Relaxed structures: Si4C3Sn

One point defect at a time was put into Si4C3Sn: Si vacancy (next to 4 C); Si vacancy (next to 1 C); Sn vacancy. The perfect cell has 32 atoms. Its lattice was held, and the atoms relaxed.

A neutral Si vacancy (next to 4 C) in Si4C3Sn (R3m), 32-atom cell, relaxed in r2SCAN (VASP):
{"group": "R3m", "cell": {"a": 6.72, "c": 34.017}, "sites": [["C", "3a", 0, 0, 0.1241], ["C", "3a", 0, 0, 0.6255], ["C", "3a", 0, 0, 0.8813], ["C", "9b", 0.0002, 0.5001, 0.1253], ["C", "9b", 0.0495, 0.5248, 0.879], ["C", "9b", 0.1672, 0.3344, 0.9529], ["Si", "3a", 0, 0, 0.0712], ["Si", "3a", 0, 0, 0.302], ["Si", "3a", 0, 0, 0.3715], ["Si", "9b", 0.0088, 0.5044, 0.3012], ["Si", "9b", 0.1677, 0.3355, 0.4045], ["Si", "9b", 0.1681, 0.3363, 0.704], ["Si", "9b", 0.1692, 0.3384, 0.8972], ["Sn", "3a", 0, 0, 0.8171], ["Sn", "9b", 0.0016, 0.5008, 0.8171]]}

A neutral Si vacancy (next to 4 C) in Si4C3Sn (R3m), 32-atom cell, relaxed in PBEsol (VASP):
{"group": "R3m", "cell": {"a": 6.634, "c": 34.357}, "sites": [["C", "3a", 0, 0, 0.3748], ["C", "3a", 0, 0, 0.6189], ["C", "3a", 0, 0, 0.8739], ["C", "9b", 0.0003, 0.5002, 0.8809], ["C", "9b", 0.1669, 0.3338, 0.7081], ["C", "9b", 0.1879, 0.3757, 0.9542], ["Si", "3a", 0, 0, 0.1294], ["Si", "3a", 0, 0, 0.1989], ["Si", "3a", 0, 0, 0.427], ["Si", "9b", 0.0032, 0.5016, 0.4284], ["Si", "9b", 0.0034, 0.5017, 0.9365], ["Si", "9b", 0.008, 0.504, 0.13], ["Si", "9b", 0.1703, 0.3405, 0.5326], ["Sn", "3a", 0, 0, 0.6826], ["Sn", "9b", 0.1669, 0.3337, 0.0153]]}

A neutral Si vacancy (next to 1 C) in Si4C3Sn (R3m), 32-atom cell, relaxed in r2SCAN (VASP) (doubtful: the result may have an error that comes from the set-up or the analysis):
{"group": "R3m", "cell": {"a": 6.72, "c": 34.017}, "sites": [["C", "3a", 0, 0, 0.1221], ["C", "3a", 0, 0, 0.6213], ["C", "3a", 0, 0, 0.8807], ["C", "9b", 0.1668, 0.3336, 0.9526], ["C", "9b", 0.1668, 0.3336, 0.4571], ["C", "9b", 0.168, 0.336, 0.2141], ["Si", "3a", 0, 0, 0.3022], ["Si", "3a", 0, 0, 0.3716], ["Si", "3a", 0, 0, 0.5644], ["Si", "9b", 0.1673, 0.3345, 0.8969], ["Si", "9b", 0.1675, 0.3351, 0.6377], ["Si", "9b", 0.1734, 0.3468, 0.4033], ["Si", "9b", 0.2051, 0.4102, 0.7071], ["Sn", "3a", 0, 0, 0.8159], ["Sn", "9b", 0.0085, 0.5042, 0.8145]]}

A neutral Si vacancy (next to 1 C) in Si4C3Sn (R3m), 32-atom cell, relaxed in PBEsol (VASP) (doubtful: the result may have an error that comes from the set-up or the analysis):
{"group": "R3m", "cell": {"a": 6.634, "c": 34.357}, "sites": [["C", "3a", 0, 0, 0.119], ["C", "3a", 0, 0, 0.3793], ["C", "3a", 0, 0, 0.879], ["C", "9b", 0.0003, 0.5001, 0.3808], ["C", "9b", 0.0012, 0.5006, 0.876], ["C", "9b", 0.0021, 0.5011, 0.1193], ["Si", "3a", 0, 0, 0.4358], ["Si", "3a", 0, 0, 0.6283], ["Si", "3a", 0, 0, 0.6979], ["Si", "9b", 0.0012, 0.5006, 0.696], ["Si", "9b", 0.0016, 0.5008, 0.4364], ["Si", "9b", 0.0198, 0.5099, 0.9294], ["Si", "9b", 0.0794, 0.5397, 0.6267], ["Sn", "3a", 0, 0, 0.183], ["Sn", "9b", 0.1713, 0.3426, 0.5185]]}

A neutral Sn vacancy in Si4C3Sn (R3m), 32-atom cell, relaxed in r2SCAN (VASP):
{"group": "R3m", "cell": {"a": 6.72, "c": 34.017}, "sites": [["C", "3a", 0, 0, 0.1251], ["C", "3a", 0, 0, 0.6191], ["C", "3a", 0, 0, 0.885], ["C", "9b", 0.0022, 0.5011, 0.1247], ["C", "9b", 0.167, 0.3341, 0.2141], ["C", "9b", 0.1676, 0.3352, 0.9526], ["Si", "3a", 0, 0, 0.0718], ["Si", "3a", 0, 0, 0.3022], ["Si", "3a", 0, 0, 0.3709], ["Si", "3a", 0, 0, 0.5628], ["Si", "9b", 0.0005, 0.5002, 0.3709], ["Si", "9b", 0.0101, 0.5051, 0.5625], ["Si", "9b", 0.1675, 0.3351, 0.635], ["Si", "9b", 0.1682, 0.3364, 0.4059], ["Sn", "9b", 0.1668, 0.3337, 0.1497]]}

A neutral Sn vacancy in Si4C3Sn (R3m), 32-atom cell, relaxed in PBEsol (VASP):
{"group": "R3m", "cell": {"a": 6.634, "c": 34.357}, "sites": [["C", "3a", 0, 0, 0.3749], ["C", "3a", 0, 0, 0.6151], ["C", "3a", 0, 0, 0.8814], ["C", "9b", 0, 0.5, 0.6193], ["C", "9b", 0.0027, 0.5014, 0.8809], ["C", "9b", 0.0069, 0.5034, 0.3746], ["Si", "3a", 0, 0, 0.1295], ["Si", "3a", 0, 0, 0.1979], ["Si", "3a", 0, 0, 0.4278], ["Si", "3a", 0, 0, 0.9375], ["Si", "9b", 0.0017, 0.5009, 0.1991], ["Si", "9b", 0.0026, 0.5013, 0.4264], ["Si", "9b", 0.1682, 0.3363, 0.4632], ["Si", "9b", 0.1714, 0.3427, 0.2709], ["Sn", "9b", 0.001, 0.5005, 0.6833]]}
